Cu3AgIn4Te8 (R3m)

This crystal was modelled from CuInTe2 (I-42d) by relaxing it anew from a structure of space group R3m, then replacing 25% of the Cu by Ag in an ordered pattern.

VASP relaxed the cell in r2SCAN, with PBE PAW potentials (Cu, Ag, In_d, Te), a 500 eV cutoff, Gaussian smearing of 0.1 eV. That geometry also served for the hybrid HSE06 (VASP). A copy was also relaxed with PBEsol (VASP) and the machine-learned potential PET-MAD-S 1.6.

Computing times, on virtual CPUs of a shared Intel Xeon server
Method | k-points | One run
r2SCAN (VASP) | 4×4×4 | not given
r2SCAN (GPAW) | 4×4×4 | 8.6 min on 8 CPUs
PBEsol (VASP) | 4×4×4 | not given
HSE06 (VASP) | 4×4×4 | not given
PET-MAD-S 1.6 | n/a | under 1 s on 1 CPU
One run is the wall time to compute the 16-atom cell from scratch, at fixed geometry with those k-points, plus any analysis of its bands, orbitals and charges, which differs between methods. HSE06 (VASP) takes its exact exchange from every second k-point along each axis.

HSE06 tends to make a metal's bands too wide and its moments too large, so a GGA is often nearer to measurement. The density of states is a broadened average over interpolated bands, and can be 20% or more from the value at the Fermi level itself.

data_Cu3AgIn4Te8
_symmetry_space_group_name_H-M 'R3m'
_symmetry_Int_Tables_number 160
_cell_length_a 8.9
_cell_length_b 8.9
_cell_length_c 21.809
_cell_angle_alpha 90
_cell_angle_beta 90
_cell_angle_gamma 120
loop_
_atom_site_label
_atom_site_fract_x
_atom_site_fract_y
_atom_site_fract_z
Ag1 0 0 0.9897
Cu1 0.1688 0.3375 0.3331
In1 0.3314 0.1657 0.1836
In2 0 0 0.5171
Te1 0.3156 0.1578 0.3087
Te2 0 0 0.6435
Te3 0 0 0.1237
Te4 0.5003 0.0006 0.1231

At 0 K, PET-MAD-S 1.6 finds no imaginary vibration at the zone centre.

Property | r2SCAN | HSE06 | PBEsol | PET-MAD-S 1.6
Formation energy (eV/atom) | −0.318 | n/a | −0.178 | −0.327
Volume per atom (Å³) | 31.17 | n/a | 30.31 | 31.00
Bulk modulus (GPa) | n/a | n/a | n/a | 42
Density of states within 0.4 eV of E_F (states/eV per atom) | 0.13 | 0.06 | 0.16 | n/a

It has no band gap in r2SCAN, and the states at the Fermi level are mainly Te p and Cu d. It has none in HSE06 either.